Orthorhombic Sn2AlNbO6 from first principles

This crystal was modelled from Pb2AlNbO6 (Pmm2; itself made from PbTiO3 by substitution) by replacing Pb by Sn.

We optimised the atoms and lattice with plane-wave r2SCAN in VASP, keeping the symmetry. We then ran the hybrid HSE06@PBE (GPAW) on the result. For comparison we relaxed it with PBEsol (GPAW).

Computing times, on virtual CPUs of a shared Intel Xeon server
Method | k-points | One run
r2SCAN (VASP) | 7×3×6 | not given
r2SCAN (GPAW) | 7×3×6 | 6.7 min on 8 CPUs
PBEsol (GPAW) | 7×3×6 | 5 min on 2 CPUs
mBJ (VASP) | 7×3×6 | not given
HSE06@PBE (GPAW) | 4×2×4 | 4.6 min on 4 CPUs
One run is the wall time to compute the 10-atom cell from scratch, at fixed geometry with those k-points, plus any analysis of its bands, orbitals and charges, which differs between methods.

A machine-learned potential finds that this structure, once disturbed, distorts and gains at least 8 meV per atom.

{"space_group": "Amm2 (No. 38)", "abc_angstrom": [7.683, 5.668, 5.772], "angles": [90, 90, 90], "sites": [["O", "4c", 0.2565, 0, 0.5015], ["O", "4d", 0, 0.2537, 0.2307], ["O", "4e", 0.5, 0.2655, 0.2551], ["Al", "2b", 0.5, 0, 0.4419], ["Nb", "2a", 0, 0, 0.4312], ["Sn", "4c", 0.2844, 0, 0.886]]}

Nb has 6 O at 1.85 to 2.22 Å; Al has 6 O at 1.85 to 2.24 Å; Sn has 3 O at 2.23 to 2.25 Å.

Property | Method and value
Band gap (eV) | r2SCAN gives 1.76, HSE06@PBE gives 2.83, PBEsol gives 1.58
Formation energy (eV/atom) | r2SCAN gives −2.314, PBEsol gives −2.176
Volume per atom (Å³) | r2SCAN gives 12.57, PBEsol gives 12.30
Harmonic-mean hole mass (m_e) | r2SCAN gives 0.53, PBEsol gives 0.49

In r2SCAN the gap is indirect; the valence edge is mainly O p and Sn s; the conduction edge is mainly Nb d. The machine-learned potential MACE-MPA-0 has no result, as it relaxes the crystal to another structure.